Relaxed structures: Ta2BP

Films of Ta2BP with (11-20) faces were cut to different thicknesses. Each has the bulk's composition, and bare surfaces. Indices refer to the conventional cell of the ordered crystal (P63/mmc). The in-plane lattice was held at the bulk's, and all atoms relaxed.

The (11-20) surface of Ta2BP (P63/mmc), 5.0 Å film, relaxed in r2SCAN:
24
Lattice="11.5926 0 0 0 5.7775 0 0 0 16.3098" pbc="T T F"
P 8.694 0.738 6.336
P 2.898 5.04 6.336
B 0 2.889 6.518
B 5.796 2.889 6.518
Ta 1.155 1.003 6.649
Ta 4.641 1.003 6.649
Ta 6.951 4.774 6.649
Ta 10.438 4.774 6.649
B 0 0 8.155
B 5.796 0 8.155
P 2.898 1.899 8.155
Ta 7.088 1.884 8.155
Ta 10.301 1.884 8.155
Ta 1.291 3.893 8.155
Ta 4.505 3.893 8.155
P 8.694 3.879 8.155
Ta 1.155 1.003 9.661
Ta 4.641 1.003 9.661
Ta 6.951 4.774 9.661
Ta 10.438 4.774 9.661
B 0 2.889 9.792
B 5.796 2.889 9.792
P 8.694 0.738 9.974
P 2.898 5.04 9.974

The (11-20) surface of Ta2BP (P63/mmc), 5.0 Å film, relaxed in PBEsol:
24
Lattice="11.5745 0 0 0 5.7326 0 0 0 16.3098" pbc="T T F"
P 8.681 0.756 6.388
P 2.894 4.976 6.388
B 0 2.866 6.521
B 5.787 2.866 6.521
Ta 1.159 0.987 6.653
Ta 4.628 0.987 6.653
Ta 6.947 4.746 6.653
Ta 10.415 4.746 6.653
B 0 0 8.155
B 5.787 0 8.155
P 2.894 1.871 8.155
Ta 7.077 1.878 8.155
Ta 10.285 1.878 8.155
Ta 1.29 3.855 8.155
Ta 4.497 3.855 8.155
P 8.681 3.862 8.155
Ta 1.159 0.987 9.657
Ta 4.628 0.987 9.657
Ta 6.947 4.746 9.657
Ta 10.415 4.746 9.657
B 0 2.866 9.789
B 5.787 2.866 9.789
P 8.681 0.756 9.921
P 2.894 4.976 9.921

The (11-20) surface of Ta2BP (P63/mmc), 6.6 Å film, relaxed in r2SCAN:
32
Lattice="11.5926 0 0 0 5.7775 0 0 0 17.9647" pbc="T T F"
P 8.694 0.736 6.283
P 2.898 5.042 6.283
B 0 2.889 6.476
B 5.796 2.889 6.476
Ta 1.21 1.021 6.736
Ta 4.586 1.021 6.736
Ta 7.006 4.757 6.736
Ta 10.383 4.757 6.736
Ta 7.044 1.907 8.081
Ta 10.345 1.907 8.081
Ta 1.248 3.871 8.081
Ta 4.549 3.871 8.081
B 0 0 8.221
B 5.796 0 8.221
P 2.898 1.951 8.191
P 8.694 3.827 8.191
B 0 2.889 9.744
B 5.796 2.889 9.744
P 8.694 0.938 9.773
P 2.898 4.839 9.773
Ta 1.248 0.982 9.884
Ta 4.549 0.982 9.884
Ta 7.044 4.795 9.884
Ta 10.345 4.795 9.884
Ta 7.006 1.868 11.229
Ta 10.383 1.868 11.229
Ta 1.21 3.91 11.229
Ta 4.586 3.91 11.229
B 0 0 11.488
B 5.796 0 11.488
P 2.898 2.153 11.682
P 8.694 3.625 11.682

The (11-20) surface of Ta2BP (P63/mmc), 6.6 Å film, relaxed in PBEsol:
32
Lattice="11.5745 0 0 0 5.7326 0 0 0 17.9647" pbc="T T F"
P 8.681 0.76 6.361
P 2.894 4.973 6.361
B 0 2.866 6.489
B 5.787 2.866 6.489
Ta 1.205 1.001 6.73
Ta 4.582 1.001 6.73
Ta 6.992 4.732 6.73
Ta 10.369 4.732 6.73
Ta 7.033 1.898 8.093
Ta 10.328 1.898 8.093
Ta 1.246 3.835 8.093
Ta 4.541 3.835 8.093
B 0 0 8.22
B 5.787 0 8.22
P 2.894 1.921 8.192
P 8.681 3.811 8.192
B 0 2.866 9.744
B 5.787 2.866 9.744
P 8.681 0.945 9.773
P 2.894 4.787 9.773
Ta 1.246 0.968 9.872
Ta 4.541 0.968 9.872
Ta 7.033 4.764 9.872
Ta 10.328 4.764 9.872
Ta 6.992 1.866 11.235
Ta 10.369 1.866 11.235
Ta 1.205 3.867 11.235
Ta 4.582 3.867 11.235
B 0 0 11.476
B 5.787 0 11.476
P 2.894 2.107 11.604
P 8.681 3.626 11.604

The (11-20) surface of Ta2BP (P63/mmc), 8.3 Å film, relaxed in r2SCAN:
40
Lattice="11.5926 0 0 0 5.7775 0 0 0 19.6196" pbc="T T F"
P 8.694 0.758 6.302
P 2.898 5.02 6.302
B 0 2.889 6.494
B 5.796 2.889 6.494
Ta 1.189 1 6.681
Ta 4.607 1 6.681
Ta 6.986 4.778 6.681
Ta 10.403 4.778 6.681
P 2.898 1.942 8.128
Ta 7.042 1.91 8.094
Ta 10.347 1.91 8.094
P 8.694 3.835 8.128
Ta 1.245 3.867 8.094
Ta 4.551 3.867 8.094
B 0 0 8.185
B 5.796 0 8.185
Ta 1.198 0.977 9.81
Ta 4.598 0.977 9.81
P 8.694 0.965 9.81
B 0 2.889 9.81
B 5.796 2.889 9.81
P 2.898 4.813 9.81
Ta 6.994 4.801 9.81
Ta 10.394 4.801 9.81
B 0 0 11.435
B 5.796 0 11.435
P 2.898 1.942 11.491
Ta 7.042 1.91 11.526
Ta 10.347 1.91 11.526
P 8.694 3.835 11.491
Ta 1.245 3.867 11.526
Ta 4.551 3.867 11.526
Ta 1.189 1 12.938
Ta 4.607 1 12.938
Ta 6.986 4.778 12.938
Ta 10.403 4.778 12.938
B 0 2.889 13.126
B 5.796 2.889 13.126
P 8.694 0.758 13.317
P 2.898 5.02 13.317

The (11-20) surface of Ta2BP (P63/mmc), 8.3 Å film, relaxed in PBEsol:
40
Lattice="11.5745 0 0 0 5.7326 0 0 0 19.6196" pbc="T T F"
P 8.681 0.777 6.38
P 2.894 4.956 6.38
B 0 2.866 6.511
B 5.787 2.866 6.511
Ta 1.193 0.982 6.691
Ta 4.595 0.982 6.691
Ta 6.98 4.75 6.691
Ta 10.382 4.75 6.691
P 2.894 1.92 8.142
Ta 7.031 1.902 8.117
Ta 10.33 1.902 8.117
Ta 1.244 3.83 8.117
Ta 4.543 3.83 8.117
P 8.681 3.813 8.142
B 0 0 8.191
B 5.787 0 8.191
Ta 1.2 0.968 9.81
Ta 4.587 0.968 9.81
P 8.681 0.961 9.81
B 0 2.866 9.81
B 5.787 2.866 9.81
P 2.894 4.772 9.81
Ta 6.988 4.764 9.81
Ta 10.374 4.764 9.81
B 0 0 11.429
B 5.787 0 11.429
P 2.894 1.92 11.478
Ta 7.031 1.902 11.502
Ta 10.33 1.902 11.502
Ta 1.244 3.83 11.502
Ta 4.543 3.83 11.502
P 8.681 3.813 11.478
Ta 1.193 0.982 12.929
Ta 4.595 0.982 12.929
Ta 6.98 4.75 12.929
Ta 10.382 4.75 12.929
B 0 2.866 13.109
B 5.787 2.866 13.109
P 8.681 0.777 13.239
P 2.894 4.956 13.239
